Relaxed structures: TiCoAs

In TiCoAs, every Co atom was replaced by Rh or Ir. Each began in the structure of TiCoAs, and the atoms and the lattice relaxed within its symmetry.

TiCoAs (F-43m), relaxed in OFR2 (VASP):
{"group": "F-43m", "cell": {"a": 5.549}, "sites": [["As", "4b", 0, 0, 0.5], ["Co", "4c", 0.25, 0.25, 0.25], ["Ti", "4a", 0, 0, 0]]}

TiCoAs (F-43m), relaxed in MS2 (GPAW):
{"group": "F-43m", "cell": {"a": 5.552}, "sites": [["As", "4b", 0, 0, 0.5], ["Co", "4c", 0.25, 0.25, 0.25], ["Ti", "4a", 0, 0, 0]]}

TiCoAs (F-43m), relaxed in optB88-vdW (SIESTA):
{"group": "F-43m", "cell": {"a": 5.622}, "sites": [["As", "4b", 0, 0, 0.5], ["Co", "4c", 0.25, 0.25, 0.25], ["Ti", "4a", 0, 0, 0]]}

TiRhAs (F-43m), relaxed in OFR2 (VASP):
{"group": "F-43m", "cell": {"a": 5.837}, "sites": [["As", "4b", 0, 0, 0.5], ["Rh", "4c", 0.25, 0.25, 0.25], ["Ti", "4a", 0, 0, 0]]}

TiRhAs (F-43m), relaxed in MS2 (GPAW):
{"group": "F-43m", "cell": {"a": 5.846}, "sites": [["As", "4b", 0, 0, 0.5], ["Rh", "4c", 0.25, 0.25, 0.25], ["Ti", "4a", 0, 0, 0]]}

TiRhAs (F-43m), relaxed in optB88-vdW (SIESTA):
{"group": "F-43m", "cell": {"a": 5.922}, "sites": [["As", "4b", 0, 0, 0.5], ["Rh", "4c", 0.25, 0.25, 0.25], ["Ti", "4a", 0, 0, 0]]}

TiIrAs (F-43m), relaxed in OFR2 (VASP):
{"group": "F-43m", "cell": {"a": 5.886}, "sites": [["As", "4b", 0, 0, 0.5], ["Ir", "4c", 0.25, 0.25, 0.25], ["Ti", "4a", 0, 0, 0]]}

TiIrAs (F-43m), relaxed in MS2 (GPAW):
{"group": "F-43m", "cell": {"a": 5.878}, "sites": [["As", "4b", 0, 0, 0.5], ["Ir", "4c", 0.25, 0.25, 0.25], ["Ti", "4a", 0, 0, 0]]}

TiIrAs (F-43m), relaxed in optB88-vdW (SIESTA):
{"group": "F-43m", "cell": {"a": 5.959}, "sites": [["As", "4b", 0, 0, 0.5], ["Ir", "4c", 0.25, 0.25, 0.25], ["Ti", "4a", 0, 0, 0]]}

TiIrAs (F-43m), held on the lattice of TiCoAs, relaxed in r2SCAN (VASP):
{"group": "F-43m", "cell": {"a": 5.568}, "sites": [["As", "4b", 0, 0, 0.5], ["Ir", "4c", 0.25, 0.25, 0.25], ["Ti", "4a", 0, 0, 0]]}

TiIrAs (F-43m), held on the lattice of TiCoAs, relaxed in PBEsol (VASP):
{"group": "F-43m", "cell": {"a": 5.538}, "sites": [["As", "4b", 0, 0, 0.5], ["Ir", "4c", 0.25, 0.25, 0.25], ["Ti", "4a", 0, 0, 0]]}

TiIrAs (F-43m), held on the lattice of TiCoAs, relaxed in LDA (GPAW):
{"group": "F-43m", "cell": {"a": 5.494}, "sites": [["As", "4b", 0, 0, 0.5], ["Ir", "4c", 0.25, 0.25, 0.25], ["Ti", "4a", 0, 0, 0]]}

TiIrAs (F-43m), held on the lattice of TiCoAs, relaxed in OFR2 (VASP):
{"group": "F-43m", "cell": {"a": 5.549}, "sites": [["As", "4b", 0, 0, 0.5], ["Ir", "4c", 0.25, 0.25, 0.25], ["Ti", "4a", 0, 0, 0]]}

TiIrAs (F-43m), held on the lattice of TiCoAs, relaxed in MS2 (GPAW):
{"group": "F-43m", "cell": {"a": 5.552}, "sites": [["As", "4b", 0, 0, 0.5], ["Ir", "4c", 0.25, 0.25, 0.25], ["Ti", "4a", 0, 0, 0]]}

TiIrAs (F-43m), held on the lattice of TiCoAs, relaxed in optB88-vdW (SIESTA):
{"group": "F-43m", "cell": {"a": 5.621}, "sites": [["As", "4b", 0, 0, 0.5], ["Ir", "4c", 0.25, 0.25, 0.25], ["Ti", "4a", 0, 0, 0]]}
